Trigonal HfWSnS6 from first principles

This crystal was modelled from HfTiSnS6 (R3; itself made from SnS2 by substitution) by rearranging the Ti and Hf atoms into a pattern of space group R-3, then replacing Ti by W.

Structure relaxed by r2SCAN+rVV10 in the program VASP.

Computing times, on virtual CPUs of a shared Intel Xeon server
Method | k-points | One run
r2SCAN+rVV10 (VASP) | 4×4×4 | 5.9 min on 8 CPUs
One run is the wall time to compute the 18-atom cell from scratch, at fixed geometry with those k-points, plus any analysis of its bands, orbitals and charges, which differs between methods.

A machine-learned potential finds that this structure, once disturbed, distorts and gains at least 42 meV per atom. The formation energy's elemental references include the S8 molecule.

data_HfWSnS6
_symmetry_space_group_name_H-M 'R-3'
_symmetry_Int_Tables_number 148
_cell_length_a 6.314
_cell_length_b 6.314
_cell_length_c 34.289
_cell_angle_alpha 90
_cell_angle_beta 90
_cell_angle_gamma 120
loop_
_atom_site_label
_atom_site_fract_x
_atom_site_fract_y
_atom_site_fract_z
S1 0.3346 0.0045 0.2089
S2 0.3695 0.0004 0.0395
W1 0 0 0.3334
Hf1 0 0 0.167
Sn1 0 0 0.5
Sn2 0 0 0

Hf has 6 S at 2.54 to 2.55 Å; Sn has 6 S at 2.58 to 2.70 Å; W has 6 S at 2.42 Å.

Formation energy (eV/atom): r2SCAN+rVV10 gives −0.924
Volume per atom (Å³): r2SCAN+rVV10 gives 21.92

It has no band gap in r2SCAN+rVV10. LMBJ in the program VASP has no result, as it failed a test of convergence.